TaTi2Co6 (C222)

TaTi2Co6 was modelled from NbW2Al6 (C222; itself made from WAl2 by substitution) by replacing W by Ti, then replacing Nb by Ta, then replacing Al by Co.

The geometry is from r2SCAN (VASP, 450 eV cutoff) under symmetry constraints. Values from PBEsol (VASP) follow a separate relaxation.

Computing times, on virtual CPUs of a shared Intel Xeon server
Method | k-points | One run
r2SCAN (VASP) | 7×7×5 | 4.8 min on 12 CPUs
PBEsol (VASP) | 7×7×5 | 3.2 min on 2 CPUs
revTPSS (VASP) | 7×7×5 | 11 min on 4 CPUs
One run is the wall time to compute the 9-atom cell from scratch, at fixed geometry with those k-points, plus any analysis of its bands, orbitals and charges, which differs between methods.

A machine-learned potential finds that this structure, once disturbed, distorts and gains at least 31 meV per atom. r2SCAN tends to overstate a metal's moments. The density of states is a broadened average over interpolated bands, and can be 20% or more from the value at the Fermi level itself. Bulk TaTi2Co6 was computed with parallel spins. At its relaxed geometry under PBEsol, one antiparallel start ends about 35 meV per magnetic atom higher, and no other order was tried. That test may not hold for r2SCAN, which finds much larger moments.

The crystal is orthorhombic (C222). Its primitive cell in fractional coordinates:
a, b, c = 4.558, 4.558, 6.434 Å; α, β, γ = 90°, 90°, 122.22°
Co 0.1664 0.8336 0.5
Co 0.3291 0.1678 0.1556
Co 0.8322 0.6709 0.8444
Co 0.8336 0.1664 0.5
Co 0.6709 0.8322 0.1556
Co 0.1678 0.3291 0.8444
Ta 0.5 0.5 0.5
Ti 0.5 0 0.829
Ti 0 0.5 0.171

Formation energy (eV/atom): r2SCAN gives −0.047, PBEsol gives −0.178
Spin moment per atom (μB): r2SCAN gives 0.57, PBEsol gives 0.34
Volume per atom (Å³): r2SCAN gives 12.57, PBEsol gives 12.02
Density of states at E_F (states/eV per atom): r2SCAN gives 1.02, PBEsol gives 1.16

It has no band gap in r2SCAN, and the states at the Fermi level are mainly Co d. Local-orbital PBEsol in the program CP2K has no result, as it didn't converge within the allowed steps.

At 0 K, the machine-learned potential MACE-MPA-0 finds it unstable, with imaginary vibration at the zone centre (down to 61i cm⁻¹).